Relaxed structures: AlVC2

One point defect at a time was put into AlVC2: C vacancy (next to 3 Al and 1 V); V vacancy. The perfect cell has 32 atoms. Its lattice was held, and the atoms relaxed.

A neutral C vacancy (next to 3 Al and 1 V) in AlVC2 (P63mc), 32-atom cell, spin-polarized, relaxed in PBEsol (Quantum ESPRESSO):
{"group": "P3m1", "cell": {"a": 6.579, "c": 9.818}, "sites": [["Al", "1b", "1/3", "2/3", 0.9436], ["Al", "1c", "2/3", "1/3", 0.4437], ["Al", "3d", 0.166, 0.3321, 0.4414], ["Al", "3d", 0.3473, 0.1736, 0.9489], ["C", "1a", 0, 0, 0.9778], ["C", "1b", "1/3", "2/3", 0.7346], ["C", "1c", "2/3", "1/3", 0.2332], ["C", "3d", 0.0033, 0.5016, 0.003], ["C", "3d", 0.1637, 0.3274, 0.2337], ["C", "3d", 0.3305, 0.1652, 0.7345], ["C", "3d", 0.5001, 0.0002, 0.4992], ["V", "1a", 0, 0, 0.1821], ["V", "1a", 0, 0, 0.7676], ["V", "3d", 0.0015, 0.5007, 0.6893], ["V", "3d", 0.5003, 0.0007, 0.1908]]}

A neutral V vacancy in AlVC2 (P63mc), 32-atom cell, spin-polarized, relaxed in PBEsol (Quantum ESPRESSO):
{"group": "P3m1", "cell": {"a": 6.579, "c": 9.818}, "sites": [["Al", "1b", "1/3", "2/3", 0.9503], ["Al", "1c", "2/3", "1/3", 0.4475], ["Al", "3d", 0.168, 0.3359, 0.4477], ["Al", "3d", 0.3288, 0.1644, 0.9468], ["C", "1a", 0, 0, 0.0085], ["C", "1a", 0, 0, 0.4572], ["C", "1b", "1/3", "2/3", 0.7418], ["C", "1c", "2/3", "1/3", 0.2386], ["C", "3d", 0.0003, 0.5002, 0.5014], ["C", "3d", 0.1669, 0.3339, 0.2338], ["C", "3d", 0.3589, 0.1794, 0.7412], ["C", "3d", 0.501, 0.0021, 0.0058], ["V", "1a", 0, 0, 0.1983], ["V", "3d", 0.0016, 0.5008, 0.6893], ["V", "3d", 0.501, 0.0019, 0.1925]]}
